Orthorhombic EuPd6Bi from first principles

This crystal was built from CaPd6Bi (P4/mmm) by rearranging the Ca and Bi atoms into a pattern of space group Cmmm, then replacing Ca by Eu.

PBEsol: plane-wave DFT, gave the structure
SevenNet-l3i5: machine-learned potential, relaxed for itself
r2SCAN: meta-GGA DFT, at the PBEsol geometry

Computing times, on virtual CPUs of a shared AMD EPYC server
Method | k-points | One run
PBEsol | 6×4×6 | 4 min on 16 CPUs
r2SCAN | 6×4×6 | 5 min on 8 CPUs
SevenNet-l3i5 | n/a | 1.1 s on 1 CPU
One run is the wall time to compute the 24-atom cell from scratch, at fixed geometry with those k-points, plus any analysis of its bands, orbitals and charges, which differs between methods.

PBEsol: Without U the 4f levels lie too near the Fermi level. r2SCAN: Without U the 4f levels lie too near the Fermi level. The density of states is a broadened average over interpolated bands, and can be 20% or more from the value at the Fermi level itself. Bulk EuPd6Bi was computed with parallel spins. At its relaxed geometry under PBEsol, the lower of two antiparallel starts ends within 15 meV per magnetic atom, so the true order is left open.

Property | PBEsol | SevenNet-l3i5 | r2SCAN
Formation energy (eV/atom) | −0.416 | −0.395 | n/a
Spin moment per atom (μB) | 0.82 | n/a | 0.83
Volume per atom (Å³) | 16.96 | 18.10 | n/a
Density of states within 0.4 eV of E_F (states/eV per atom) | 1.43 | n/a | 0.93

It has no band gap in PBEsol, and the states at the Fermi level are mainly Eu f.

At 0 K, SevenNet-l3i5 finds no imaginary vibration in a supercell of 48 atoms.

{"space_group": "Cmmm (No. 65)", "abc_angstrom": [5.767, 17.407, 8.112], "angles": [90, 90, 90], "sites": [["Eu", "4i", 0, 0.3319, 0], ["Bi", "2a", 0, 0, 0], ["Pd", "4i", 0, 0.1669, 0], ["Pd", "2b", 0, 0.5, 0], ["Pd", "4j", 0, 0.1655, 0.5], ["Pd", "2c", 0, 0.5, 0.5], ["Pd", "8m", 0.25, 0.25, 0.2575], ["Pd", "16r", 0.25, 0.083, 0.2492], ["Bi", "4j", 0, 0.3368, 0.5], ["Eu", "2d", 0, 0, 0.5]]}